Relaxed structures: WMoO6

In WMoO6, every Mo atom was replaced by S or Cr. Each began in the structure of WMoO6, and the atoms and the lattice relaxed within its symmetry.

WSO6 (P4mm), unstable to distortion according to a learned potential, relaxed in PBE (VASP):
{"group": "P4mm", "cell": {"a": 4.872, "c": 4.27}, "sites": [["O", "1a", 0, 0, 0.5567], ["O", "1b", 0.5, 0.5, 0.4804], ["O", "4d", 0.2276, 0.2276, 0.9998], ["S", "1a", 0, 0, 0.8916], ["W", "1b", 0.5, 0.5, 0.0721]]}

WCrO6 (Cmm2), held on the lattice of WMoO6, relaxed in PBE (VASP) (doubtful):
{"group": "Cmm2", "cell": {"a": 10.804, "b": 10.826, "c": 3.945}, "sites": [["Cr", "4d", 0.221, 0.5, 0.0657], ["O", "4d", 0.2412, 0.5, 0.4664], ["O", "4e", 0, 0.2492, 0.4849], ["O", "8f", 0.1281, 0.1211, 0.9892], ["O", "8f", 0.1283, 0.3806, 0.9904], ["W", "4e", 0, 0.2239, 0.0239]]}
